Relaxed structures from a DFT study of interstitial Ru in BN (F-43m)

They can include metastable forms and reference structures, such as a clean host or a free molecule. Learned potentials proposed many of the starting structures, and made any amorphous part.

A periodic cell (B140N140Ru, charge -2), relaxed in r2SCAN:
281
Lattice="0 -10.829 -7.2194 10.829 7.2194 0 7.2194 0 10.829" pbc="T T T"
N 2.713 -8.131 -6.329
N 0.871 -9.84 -6.245
N 9.78 -4.469 -6.171
B 3.609 -9.034 -5.42
B 1.812 -7.234 -5.431
B 5.417 -7.236 -5.416
B 7.198 -5.421 -5.389
B 10.813 -1.752 -5.372
B 8.947 -3.586 -5.34
N 2.701 -9.899 -4.483
N 0.897 -8.094 -4.489
N 4.52 -8.14 -4.518
N 2.727 -6.359 -4.548
N 6.314 -6.336 -4.505
N 4.546 -4.542 -4.545
N 8.074 -4.508 -4.463
N 6.335 -2.708 -4.531
N 9.899 -2.677 -4.474
B 1.831 -5.463 -3.662
B 3.658 -3.65 -3.657
B 1.802 -9.004 -3.593
B 3.625 -7.241 -3.621
B 7.218 -7.235 -3.602
B 5.427 -5.439 -3.614
B 8.993 -5.414 -3.583
B 7.204 -3.612 -3.592
B 10.808 -3.591 -3.588
B 9.012 -1.786 -3.591
B 10.828 0.019 -3.598
N 2.797 -4.648 -2.794
N 4.595 -2.737 -2.782
N 2.711 -8.116 -2.701
N 6.325 -8.142 -2.705
N 4.545 -6.362 -2.717
N 8.113 -6.324 -2.695
N 6.326 -4.533 -2.704
N 9.91 -4.504 -2.691
N 8.111 -2.7 -2.694
N 11.723 -2.692 -2.694
N 6.325 -0.899 -2.714
N 9.919 -0.888 -2.693
N 8.12 0.909 -2.703
N 11.736 0.902 -2.711
B 1.913 -3.786 -1.91
B 3.613 -9.021 -1.803
B 5.432 -7.243 -1.807
B 3.661 -5.466 -1.824
B 7.22 -5.429 -1.798
B 10.823 -5.408 -1.802
B 5.436 -3.642 -1.814
B 9.014 -3.604 -1.795
B 12.629 -3.599 -1.803
B 3.743 -1.866 -1.842
B 7.212 -1.803 -1.799
B 10.824 -1.792 -1.796
B 5.42 0 -1.811
B 9.02 0.01 -1.796
B 12.638 0.009 -1.803
B 7.218 1.806 -1.799
B 10.835 1.815 -1.803
Ru 1.585 -1.688 -1.586
N 2.978 -2.984 -1.097
N 4.516 -8.125 -0.902
N 8.13 -8.117 -0.916
N 2.717 -6.324 -0.904
N 6.338 -6.343 -0.899
N 9.927 -6.313 -0.904
N 4.583 -4.586 -0.905
N 8.119 -4.515 -0.897
N 11.729 -4.505 -0.902
N 6.318 -2.714 -0.9
N 9.921 -2.701 -0.897
N 13.533 -2.7 -0.903
N 4.53 -0.915 -0.905
N 8.117 -0.9 -0.896
N 11.728 -0.894 -0.898
N 6.318 0.899 -0.901
N 9.922 0.905 -0.896
N 8.106 2.696 -0.893
N 11.746 2.691 -0.915
N 9.806 4.487 -0.821
N 0.461 -0.822 -0.463
B 5.418 -9.025 0.001
B 3.611 -7.215 -0.002
B 7.228 -7.23 -0.004
B 5.44 -5.443 -0.005
B 9.024 -5.416 0
B 12.638 -5.408 -0.003
B 3.642 -3.649 -0.029
B 7.216 -3.612 0.002
B 10.827 -3.605 0
B 14.438 -3.599 0
B 5.411 -1.809 0.005
B 9.02 -1.802 0.004
B 12.631 -1.795 -0.002
B 3.566 -0.03 -0.02
B 7.215 -0.003 0.005
B 10.826 0.01 0.004
B 5.411 1.793 -0.001
B 9.021 1.806 0.009
B 12.635 1.813 -0.004
B 7.21 3.601 0.011
B 10.83 3.636 0
B 8.954 5.425 0.073
B 1.496 -1.603 0.296
N 6.318 -8.119 0.899
N 4.514 -6.319 0.902
N 8.127 -6.32 0.9
N 11.74 -6.312 0.896
N 2.701 -4.512 0.905
N 6.323 -4.516 0.905
N 9.93 -4.513 0.9
N 13.537 -4.506 0.899
N 4.509 -2.705 0.904
N 8.122 -2.709 0.905
N 11.731 -2.703 0.9
N 15.315 -2.676 0.903
N 6.319 -0.906 0.908
N 9.924 -0.902 0.905
N 13.527 -0.89 0.899
N 4.505 0.89 0.898
N 8.118 0.896 0.909
N 11.726 0.906 0.905
N 6.313 2.693 0.907
N 9.915 2.702 0.915
N 8.077 4.504 0.946
N 2.667 -0.855 0.984
N 11.648 4.489 1.025
B 7.223 -9.019 1.807
B 5.411 -7.212 1.8
B 9.031 -7.225 1.795
B 3.602 -5.404 1.797
B 7.221 -5.415 1.802
B 10.837 -5.418 1.798
B 5.407 -3.603 1.801
B 9.026 -3.612 1.803
B 12.639 -3.605 1.798
B 16.199 -3.565 1.823
B 3.583 -1.796 1.809
B 7.218 -1.807 1.808
B 10.83 -1.802 1.803
B 14.426 -1.782 1.799
B 5.406 -0.007 1.802
B 9.022 -0.002 1.809
B 12.628 0.013 1.801
B 7.217 1.794 1.81
B 10.821 1.809 1.807
B 9.008 3.604 1.822
B 12.611 3.611 1.822
B 1.78 0.044 1.854
B 10.752 5.428 1.878
N 6.245 -9.839 2.731
N 8.121 -8.12 2.699
N 6.315 -6.313 2.702
N 9.936 -6.326 2.694
N 4.507 -4.505 2.704
N 8.127 -4.518 2.702
N 11.742 -4.517 2.695
N 15.311 -4.493 2.728
N 6.318 -2.708 2.707
N 9.933 -2.712 2.701
N 13.535 -2.696 2.698
N 4.508 -0.9 2.713
N 8.124 -0.908 2.709
N 11.732 -0.898 2.7
N 15.319 -0.868 2.704
N 6.316 0.892 2.708
N 9.925 0.899 2.71
N 13.53 0.917 2.703
N 8.115 2.695 2.716
N 11.72 2.702 2.723
N 13.524 4.518 2.717
N 11.701 6.339 2.746
N 9.88 4.511 2.755
B 9.017 -9.022 3.6
B 7.217 -7.221 3.601
B 10.84 -7.229 3.6
B 5.411 -5.405 3.604
B 9.033 -5.43 3.593
B 12.643 -5.42 3.604
B 7.223 -3.612 3.607
B 10.844 -3.619 3.593
B 14.429 -3.596 3.617
B 5.412 -1.802 3.609
B 9.03 -1.81 3.609
B 12.645 -1.798 3.593
B 16.202 -1.752 3.616
B 3.607 0.007 3.615
B 7.22 -0.008 3.612
B 10.833 0.002 3.605
B 14.433 0.023 3.598
B 5.42 1.792 3.61
B 9.023 1.799 3.612
B 12.629 1.814 3.606
B 10.815 3.613 3.618
B 14.433 3.619 3.608
B 12.621 5.426 3.616
B 17.871 -3.427 3.783
N 8.126 -6.339 4.485
N 11.745 -6.331 4.499
N 6.317 -4.513 4.501
N 9.947 -4.536 4.481
N 13.538 -4.516 4.51
N 4.51 -2.701 4.511
N 8.131 -2.717 4.503
N 11.761 -2.714 4.478
N 15.313 -2.679 4.526
N 6.316 -0.904 4.51
N 9.94 -0.906 4.499
N 13.549 -0.885 4.49
N 17.126 -0.87 4.524
N 4.515 0.902 4.517
N 8.126 0.895 4.51
N 11.74 0.912 4.5
N 15.337 0.921 4.508
N 9.925 2.712 4.508
N 13.535 2.718 4.511
N 11.723 4.521 4.516
N 13.531 6.326 4.517
B 7.227 -5.439 5.383
B 10.848 -5.438 5.392
B 5.421 -3.6 5.417
B 9.047 -3.644 5.38
B 12.652 -3.618 5.397
B 7.221 -1.81 5.413
B 10.876 -1.813 5.371
B 14.435 -1.789 5.409
B 5.421 -0.002 5.423
B 9.036 -0.004 5.407
B 12.662 0.01 5.383
B 16.235 0.022 5.42
B 7.226 1.79 5.419
B 10.834 1.817 5.397
B 14.444 1.821 5.413
B 9.023 3.609 5.411
B 12.634 3.62 5.412
B 14.44 5.423 5.415
N 8.134 -4.586 6.238
N 10.008 -2.739 6.228
N 11.801 -0.896 6.248
N 6.32 -2.704 6.314
N 8.128 -0.916 6.295
N 15.334 -0.887 6.321
N 6.324 0.894 6.325
N 9.949 0.928 6.274
N 13.55 0.918 6.306
N 17.142 0.909 6.318
N 11.74 2.72 6.308
N 15.345 2.72 6.317
N 13.538 4.521 6.316
N 15.338 6.323 6.317
B 9.067 -1.866 7.083
B 10.924 0.027 7.124
B 7.254 -3.649 7.182
B 12.67 -1.81 7.179
B 14.44 0.012 7.219
B 9.035 1.823 7.189
B 12.655 1.822 7.213
B 16.248 1.818 7.226
B 10.836 3.614 7.212
B 14.448 3.622 7.222
B 16.245 5.425 7.241
B 7.242 -0.029 7.26
N 8.322 -2.984 7.849
N 10.117 -0.834 7.929
N 8.14 0.942 8.087
N 11.776 0.931 8.101
N 9.94 2.718 8.107
N 13.549 2.72 8.118
N 17.146 2.706 8.127
N 15.337 4.518 8.128
N 6.239 -0.854 8.156
B 9.218 0.122 8.828
B 10.86 1.826 9.014
B 12.648 3.616 9.022
B 16.23 3.609 9.044
B 14.441 5.423 9.03
B 17.752 5.616 9.33
N 9.96 0.941 9.906
N 11.753 2.717 9.919
N 13.542 4.514 9.926

A periodic cell (B140N140Ru, charge -1, net moment 1 μB), relaxed in r2SCAN:
281
Lattice="0 -10.829 -7.2194 10.829 7.2194 0 7.2194 0 10.829" pbc="T T T"
N 2.709 -8.134 -6.33
N 0.865 -9.841 -6.242
N 9.77 -4.469 -6.162
B 3.603 -9.038 -5.421
B 1.81 -7.233 -5.428
B 5.414 -7.239 -5.418
B 7.197 -5.422 -5.39
B 10.811 -1.75 -5.365
B 8.941 -3.584 -5.332
N 2.697 -9.906 -4.486
N 0.896 -8.094 -4.486
N 4.515 -8.144 -4.521
N 2.725 -6.356 -4.546
N 6.312 -6.34 -4.507
N 4.546 -4.544 -4.547
N 8.07 -4.509 -4.459
N 6.338 -2.707 -4.534
N 9.898 -2.676 -4.47
B 1.833 -5.462 -3.656
B 3.663 -3.656 -3.663
B 1.8 -9.008 -3.591
B 3.622 -7.244 -3.621
B 7.216 -7.237 -3.603
B 5.428 -5.442 -3.615
B 8.989 -5.414 -3.575
B 7.204 -3.612 -3.59
B 10.806 -3.59 -3.583
B 9.012 -1.784 -3.587
B 10.829 0.02 -3.594
N 2.794 -4.642 -2.79
N 4.609 -2.744 -2.794
N 2.712 -8.12 -2.7
N 6.323 -8.146 -2.707
N 4.544 -6.363 -2.718
N 8.11 -6.326 -2.693
N 6.326 -4.536 -2.702
N 9.91 -4.505 -2.688
N 8.111 -2.7 -2.692
N 11.724 -2.694 -2.691
N 6.328 -0.898 -2.716
N 9.921 -0.887 -2.691
N 8.125 0.913 -2.703
N 11.74 0.904 -2.707
B 1.922 -3.773 -1.913
B 3.785 -1.896 -1.867
B 3.613 -9.026 -1.802
B 5.431 -7.246 -1.807
B 3.662 -5.468 -1.824
B 7.221 -5.431 -1.796
B 10.824 -5.408 -1.8
B 5.446 -3.65 -1.814
B 9.015 -3.604 -1.792
B 12.632 -3.602 -1.8
B 7.217 -1.802 -1.8
B 10.824 -1.793 -1.794
B 5.423 0.001 -1.818
B 9.023 0.011 -1.795
B 12.64 0.006 -1.801
B 7.221 1.807 -1.801
B 10.84 1.816 -1.8
Ru 1.66 -1.627 -1.499
N 2.994 -2.981 -1.109
N 4.519 -8.13 -0.901
N 8.13 -8.115 -0.922
N 2.721 -6.324 -0.904
N 6.338 -6.346 -0.899
N 9.928 -6.314 -0.904
N 4.584 -4.588 -0.905
N 8.12 -4.516 -0.895
N 11.732 -4.507 -0.9
N 6.321 -2.717 -0.902
N 9.923 -2.702 -0.894
N 13.536 -2.703 -0.9
N 4.529 -0.922 -0.916
N 8.119 -0.899 -0.897
N 11.731 -0.896 -0.898
N 6.316 0.898 -0.905
N 9.927 0.908 -0.896
N 8.111 2.699 -0.894
N 11.753 2.703 -0.914
N 9.835 4.491 -0.829
N 0.444 -0.839 -0.42
B 5.419 -9.026 0.002
B 3.614 -7.218 -0.001
B 7.23 -7.229 -0.003
B 5.443 -5.445 -0.003
B 9.026 -5.416 0
B 12.64 -5.409 -0.002
B 3.653 -3.656 -0.024
B 7.219 -3.614 0.004
B 10.829 -3.606 0.001
B 14.44 -3.602 0.002
B 5.415 -1.815 0.003
B 9.022 -1.802 0.004
B 12.633 -1.797 0
B 3.569 -0.028 -0.023
B 7.215 -0.004 0.002
B 10.829 0.008 0.003
B 5.408 1.79 -0.006
B 9.019 1.801 0.008
B 12.64 1.813 -0.004
B 7.21 3.599 0.009
B 10.82 3.617 0.017
B 8.956 5.426 0.079
B 1.438 -1.638 0.362
N 6.318 -8.118 0.901
N 4.516 -6.319 0.903
N 8.128 -6.321 0.901
N 11.741 -6.313 0.897
N 2.703 -4.509 0.902
N 6.324 -4.518 0.905
N 9.93 -4.513 0.901
N 13.54 -4.507 0.902
N 4.51 -2.709 0.901
N 8.123 -2.709 0.905
N 11.733 -2.704 0.901
N 15.324 -2.684 0.907
N 6.316 -0.909 0.903
N 9.927 -0.901 0.904
N 13.532 -0.893 0.901
N 4.496 0.882 0.89
N 8.117 0.894 0.906
N 11.73 0.908 0.903
N 6.309 2.689 0.902
N 9.912 2.695 0.915
N 8.081 4.501 0.941
N 2.652 -0.868 0.972
N 11.625 4.464 1.052
B 7.215 -9.01 1.81
B 5.411 -7.21 1.803
B 9.031 -7.222 1.796
B 3.605 -5.405 1.799
B 7.223 -5.415 1.804
B 10.837 -5.418 1.797
B 5.412 -3.606 1.802
B 9.028 -3.612 1.803
B 12.639 -3.606 1.8
B 16.205 -3.564 1.828
B 3.582 -1.805 1.806
B 7.218 -1.808 1.806
B 10.832 -1.802 1.802
B 14.43 -1.785 1.802
B 5.403 -0.013 1.799
B 9.023 -0.004 1.807
B 12.632 0.012 1.8
B 7.213 1.79 1.806
B 10.824 1.804 1.81
B 9.004 3.6 1.825
B 12.612 3.6 1.834
B 1.772 0.044 1.854
B 10.733 5.423 1.898
N 6.249 -9.842 2.736
N 8.12 -8.119 2.701
N 6.317 -6.311 2.705
N 9.935 -6.325 2.696
N 4.511 -4.505 2.705
N 8.129 -4.517 2.703
N 11.741 -4.518 2.696
N 15.32 -4.495 2.731
N 6.319 -2.708 2.707
N 9.934 -2.711 2.701
N 13.538 -2.698 2.699
N 4.503 -0.905 2.708
N 8.124 -0.909 2.706
N 11.736 -0.897 2.699
N 15.321 -0.868 2.706
N 6.312 0.888 2.704
N 9.925 0.898 2.708
N 13.533 0.917 2.703
N 8.112 2.691 2.715
N 11.722 2.697 2.728
N 13.524 4.515 2.718
N 11.696 6.336 2.748
N 9.871 4.508 2.763
B 9.009 -9.021 3.603
B 7.215 -7.216 3.607
B 10.836 -7.23 3.598
B 5.415 -5.403 3.607
B 9.033 -5.427 3.595
B 12.641 -5.421 3.603
B 7.224 -3.611 3.606
B 10.844 -3.618 3.592
B 14.43 -3.595 3.619
B 5.412 -1.804 3.608
B 9.032 -1.81 3.605
B 12.647 -1.797 3.592
B 16.202 -1.749 3.621
B 3.605 0.002 3.615
B 7.219 -0.009 3.608
B 10.835 0.003 3.603
B 14.436 0.026 3.6
B 5.415 1.787 3.607
B 9.023 1.797 3.61
B 12.632 1.811 3.61
B 10.815 3.611 3.622
B 14.437 3.618 3.611
B 12.621 5.423 3.62
B 17.859 -3.419 3.8
N 8.127 -6.331 4.493
N 11.742 -6.334 4.498
N 6.322 -4.509 4.507
N 9.946 -4.534 4.484
N 13.539 -4.517 4.51
N 4.515 -2.701 4.514
N 8.132 -2.716 4.503
N 11.761 -2.714 4.478
N 15.315 -2.678 4.528
N 6.318 -0.907 4.509
N 9.942 -0.906 4.497
N 13.551 -0.884 4.49
N 17.129 -0.869 4.529
N 4.514 0.897 4.516
N 8.125 0.893 4.507
N 11.743 0.91 4.5
N 15.342 0.923 4.511
N 9.925 2.71 4.508
N 13.539 2.719 4.513
N 11.725 4.519 4.518
N 13.533 6.323 4.518
B 7.23 -5.427 5.396
B 10.847 -5.439 5.391
B 5.425 -3.599 5.42
B 9.049 -3.639 5.38
B 12.653 -3.618 5.395
B 7.224 -1.81 5.412
B 10.878 -1.813 5.367
B 14.439 -1.786 5.408
B 5.42 -0.005 5.42
B 9.038 -0.002 5.401
B 12.666 0.012 5.382
B 16.238 0.025 5.424
B 7.226 1.789 5.414
B 10.838 1.818 5.393
B 14.448 1.823 5.414
B 9.024 3.611 5.409
B 12.639 3.62 5.413
B 14.444 5.421 5.418
N 10.007 -2.739 6.229
N 11.8 -0.895 6.247
N 8.14 -4.562 6.263
N 6.329 -2.7 6.323
N 8.133 -0.917 6.3
N 15.338 -0.884 6.323
N 6.324 0.891 6.322
N 9.95 0.928 6.271
N 13.553 0.92 6.307
N 17.147 0.916 6.322
N 11.742 2.719 6.308
N 15.351 2.723 6.321
N 13.543 4.521 6.318
N 15.345 6.321 6.324
B 9.083 -1.867 7.08
B 10.922 0.03 7.116
B 7.258 -3.63 7.199
B 12.68 -1.807 7.172
B 7.237 -0.016 7.245
B 14.445 0.015 7.219
B 9.036 1.835 7.177
B 12.657 1.823 7.21
B 16.254 1.821 7.228
B 10.839 3.616 7.211
B 14.451 3.622 7.223
B 16.252 5.423 7.245
N 8.33 -2.924 7.9
N 10.098 -0.848 7.912
N 11.77 0.925 8.096
N 8.129 0.956 8.071
N 9.94 2.718 8.105
N 13.55 2.72 8.119
N 17.157 2.716 8.131
N 15.344 4.52 8.133
N 6.269 -0.859 8.167
B 9.192 0.165 8.783
B 10.859 1.825 9.007
B 12.647 3.615 9.02
B 16.236 3.61 9.044
B 14.442 5.422 9.033
B 6.962 -1.601 9.33
N 9.949 0.932 9.894
N 11.748 2.713 9.917
N 13.542 4.512 9.927

A periodic cell (B140N140Ru, charge +1, net moment 1 μB), relaxed in r2SCAN with forces of up to 0.19 eV/Å left:
281
Lattice="0 -10.829 -7.2194 10.829 7.2194 0 7.2194 0 10.829" pbc="T T T"
N 0.896 -9.923 -6.318
N 2.703 -8.132 -6.329
N 9.917 -4.505 -6.313
B 3.602 -9.028 -5.42
B 1.803 -7.233 -5.426
B 5.411 -7.233 -5.423
B 7.223 -5.417 -5.417
B 9.024 -3.605 -5.413
B 10.825 -1.802 -5.413
N 4.586 -4.568 -4.581
N 2.698 -9.922 -4.51
N 0.899 -8.123 -4.512
N 4.51 -8.13 -4.519
N 2.714 -6.344 -4.536
N 6.334 -6.34 -4.517
N 8.124 -4.516 -4.512
N 6.342 -2.714 -4.53
N 9.924 -2.706 -4.509
B 1.798 -9.023 -3.607
B 3.615 -7.24 -3.614
B 7.228 -7.233 -3.609
B 5.48 -5.486 -3.597
B 1.83 -5.447 -3.63
B 9.024 -5.415 -3.604
B 7.24 -3.62 -3.609
B 10.825 -3.606 -3.604
B 9.026 -1.806 -3.608
B 10.828 -0.002 -3.609
B 3.923 -3.952 -3.498
N 2.857 -4.684 -2.769
Ru 2.677 -2.659 -2.76
N 2.703 -8.121 -2.705
N 6.317 -8.128 -2.711
N 4.545 -6.362 -2.698
N 8.13 -6.328 -2.706
N 6.36 -4.555 -2.693
N 9.925 -4.513 -2.703
N 4.691 -2.801 -2.723
N 8.126 -2.715 -2.704
N 11.727 -2.705 -2.704
N 6.322 -0.91 -2.71
N 9.925 -0.905 -2.705
N 8.113 0.893 -2.707
N 11.735 0.902 -2.702
B 3.601 -9.023 -1.803
B 5.427 -7.243 -1.796
B 3.641 -5.488 -1.757
B 7.247 -5.442 -1.791
B 10.83 -5.414 -1.803
B 9.03 -3.616 -1.797
B 12.629 -3.608 -1.803
B 7.233 -1.816 -1.798
B 10.826 -1.807 -1.801
B 5.422 0.006 -1.817
B 9.013 -0.013 -1.802
B 12.63 -0.008 -1.797
B 7.213 1.801 -1.807
B 10.793 1.766 -1.797
B 5.498 -3.675 -1.736
B 1.476 -3.544 -1.484
B 3.975 -2.079 -1.421
N 4.504 -8.123 -0.896
N 8.116 -8.114 -0.912
N 2.705 -6.34 -0.876
N 6.326 -6.33 -0.892
N 9.931 -6.32 -0.903
N 4.525 -4.553 -0.873
N 8.135 -4.525 -0.891
N 11.731 -4.512 -0.901
N 6.358 -2.729 -0.871
N 9.926 -2.711 -0.897
N 13.531 -2.706 -0.901
N 0.89 -0.89 -0.911
N 4.555 -0.879 -0.859
N 8.118 -0.912 -0.898
N 11.727 -0.906 -0.897
N 6.314 0.898 -0.907
N 9.907 0.882 -0.895
N 8.108 2.702 -0.899
N 9.877 4.518 -0.865
N 11.663 2.615 -0.81
N 2.612 -2.764 -0.725
B 5.396 -9.012 0.002
B 3.609 -7.234 0.018
B 7.22 -7.221 0.006
B 5.427 -5.442 0.027
B 9.033 -5.422 0.007
B 12.633 -5.414 -0.001
B 7.245 -3.626 0.024
B 10.83 -3.613 0.003
B 14.432 -3.606 0
B 5.445 -1.825 0.042
B 9.025 -1.813 0.006
B 12.631 -1.808 0.004
B 3.594 0.007 0.002
B 7.216 -0.006 0.001
B 10.822 -0.013 0.008
B 5.406 1.8 -0.008
B 9.006 1.798 0.003
B 12.631 1.761 0.05
B 7.208 3.608 -0.001
B 8.997 5.422 0.015
B 3.62 -3.653 0.06
B 1.757 -1.766 0.06
B 10.76 3.614 0.065
N 6.306 -8.113 0.905
N 4.512 -6.328 0.92
N 8.125 -6.322 0.907
N 11.732 -6.318 0.901
N 2.702 -4.544 0.942
N 6.324 -4.524 0.917
N 9.93 -4.516 0.908
N 13.534 -4.511 0.902
N 4.513 -2.72 0.939
N 8.131 -2.715 0.916
N 11.73 -2.709 0.904
N 15.331 -2.701 0.904
N 2.693 -0.89 0.917
N 6.329 -0.908 0.92
N 9.922 -0.907 0.906
N 13.535 -0.908 0.911
N 4.502 0.9 0.897
N 8.112 0.9 0.9
N 11.724 0.881 0.924
N 6.309 2.702 0.896
N 9.896 2.704 0.924
N 8.106 4.514 0.908
N 11.695 4.518 0.938
B 7.201 -9.005 1.802
B 5.413 -7.221 1.815
B 9.024 -7.221 1.805
B 7.224 -5.422 1.814
B 10.831 -5.417 1.804
B 5.416 -3.621 1.825
B 9.03 -3.614 1.812
B 12.634 -3.609 1.803
B 16.227 -3.596 1.806
B 3.6 -1.806 1.819
B 7.223 -1.809 1.812
B 10.83 -1.807 1.806
B 14.437 -1.805 1.808
B 1.793 0.012 1.815
B 5.405 -0.002 1.802
B 9.019 0.003 1.798
B 12.635 -0.011 1.815
B 7.209 1.804 1.797
B 10.822 1.804 1.811
B 14.44 1.787 1.83
B 9.004 3.615 1.814
B 12.624 3.605 1.826
B 10.807 5.425 1.825
N 6.309 -9.918 2.707
N 8.118 -8.119 2.707
N 6.319 -6.32 2.715
N 9.927 -6.318 2.707
N 4.514 -4.521 2.721
N 8.123 -4.515 2.71
N 11.732 -4.513 2.706
N 15.333 -4.506 2.706
N 6.309 -2.71 2.705
N 9.928 -2.706 2.71
N 13.539 -2.706 2.705
N 4.497 -0.9 2.702
N 8.116 -0.895 2.7
N 11.735 -0.903 2.704
N 15.341 -0.903 2.712
N 6.305 0.905 2.697
N 9.923 0.915 2.692
N 13.538 0.894 2.718
N 8.114 2.71 2.7
N 11.726 2.708 2.711
N 9.914 4.518 2.713
N 13.528 4.512 2.713
N 11.722 6.324 2.714
B 9.017 -9.028 3.599
B 7.218 -7.218 3.614
B 10.826 -7.23 3.597
B 5.418 -5.419 3.619
B 9.023 -5.414 3.611
B 12.635 -5.418 3.599
B 7.206 -3.609 3.598
B 10.833 -3.608 3.605
B 14.443 -3.607 3.602
B 18.037 -3.595 3.61
B 5.394 -1.803 3.597
B 9.017 -1.789 3.586
B 12.645 -1.802 3.598
B 16.243 -1.801 3.611
B 3.598 0.004 3.608
B 7.202 0.007 3.588
B 10.836 0.024 3.579
B 14.443 -0.002 3.614
B 5.407 1.802 3.605
B 9.022 1.826 3.585
B 12.638 1.807 3.61
B 10.826 3.62 3.606
B 14.438 3.608 3.614
B 12.627 5.419 3.614
N 8.124 -6.314 4.517
N 11.731 -6.33 4.496
N 6.319 -4.511 4.518
N 9.927 -4.501 4.515
N 13.548 -4.514 4.498
N 4.507 -2.706 4.512
N 8.084 -2.693 4.475
N 11.749 -2.703 4.495
N 15.345 -2.705 4.509
N 6.28 -0.893 4.483
N 9.931 -0.85 4.454
N 13.545 -0.903 4.509
N 17.146 -0.901 4.515
N 4.498 0.908 4.507
N 8.106 0.937 4.473
N 11.738 0.912 4.5
N 15.344 0.901 4.516
N 9.927 2.723 4.493
N 13.538 2.709 4.512
N 11.73 4.516 4.511
N 13.531 6.32 4.512
B 10.863 -1.756 5.34
B 9.022 0.09 5.322
B 7.224 -5.409 5.422
B 10.826 -5.444 5.383
B 5.41 -3.611 5.416
B 8.99 -3.567 5.375
B 12.67 -3.606 5.381
B 7.16 -1.794 5.366
B 14.455 -1.803 5.405
B 5.39 0.01 5.404
B 12.649 0.01 5.402
B 16.248 0.002 5.415
B 7.207 1.819 5.405
B 10.836 1.836 5.385
B 14.442 1.806 5.413
B 9.03 3.611 5.41
B 12.637 3.616 5.412
B 14.433 5.417 5.413
N 9.809 -2.498 6.105
N 7.981 -0.8 6.212
N 8.141 -4.488 6.338
N 6.309 -2.702 6.321
N 11.746 -0.897 6.302
N 15.346 -0.903 6.317
N 6.281 0.932 6.306
N 13.541 0.904 6.312
N 17.149 0.905 6.322
N 9.93 0.96 6.258
N 11.737 2.716 6.308
N 15.338 2.707 6.317
N 13.536 4.515 6.315
N 15.332 6.322 6.314
B 9.076 -1.403 6.819
B 7.181 -3.634 7.247
B 12.683 -1.806 7.188
B 14.443 -0.001 7.216
B 7.158 0.055 7.207
B 10.855 0.065 7.167
B 9.015 1.83 7.2
B 12.642 1.814 7.21
B 16.229 1.793 7.222
B 10.833 3.611 7.215
B 14.437 3.612 7.217
B 16.231 5.421 7.218
N 9.798 -0.699 7.901
N 6.292 -0.881 8.12
N 8.079 0.943 8.104
N 11.739 0.912 8.108
N 9.925 2.708 8.114
N 13.537 2.708 8.117
N 17.113 2.68 8.133
N 15.336 4.514 8.122
N 7.935 -2.803 8.291
B 8.985 0.039 8.975
B 10.827 1.804 9.013
B 12.632 3.608 9.018
B 16.218 3.605 9.035
B 14.434 5.417 9.022
B 7.15 -1.771 9.057
N 9.918 0.893 9.903
N 11.728 2.701 9.917
N 13.533 4.511 9.922
